Computed properties of YScN2 (Fd-3m)

YScN2 was built from YScN2 (P4/mmm; itself made from ScN by substitution) by rearranging the Sc and Y atoms into a pattern of space group Fd-3m.

The geometry is from PBEsol (VASP, 520 eV cutoff) under symmetry constraints. Single-point runs followed with SCAN (VASP). Values from the machine-learned potential PET-OMat-S follow a separate relaxation.

Computing times, on virtual CPUs of a shared server
Method | k-points | One run
PBEsol (VASP) | 5×5×5 | 4.2 min on 1 CPU
SCAN (VASP) | 5×5×5 | 6.5 min on 2 CPUs
PET-OMat-S | n/a | under 1 s on 1 CPU
One run is the wall time to compute the 16-atom cell from scratch, at fixed geometry with those k-points, plus any analysis of its bands, orbitals and charges, which differs between methods.

The crystal is cubic, Fd-3m (No. 227, origin choice 1), with a = 9.338 Å. Its sites are N 32e (0.120, 0.120, 0.380); Sc 16d (0.125, 0.125, 0.625); Y 16c (0.125, 0.125, 0.125). Y has 6 N at 2.38 Å; Sc has 6 N at 2.29 Å.

At 0 K, PET-OMat-S finds no imaginary vibration at the zone centre.

Property | Method and value
Band gap (eV) | PBEsol gives 0.00, SCAN gives 0.34
Formation energy (eV/atom) | PBEsol gives −1.939, PET-OMat-S gives −1.829
Volume per atom (Å³) | PBEsol gives 12.72, PET-OMat-S gives 13.12
Bulk modulus (GPa) | PET-OMat-S gives 170
Harmonic-mean electron mass (m_e) | SCAN gives 0.204
Harmonic-mean hole mass (m_e) | SCAN gives 0.36

It has no band gap in PBEsol.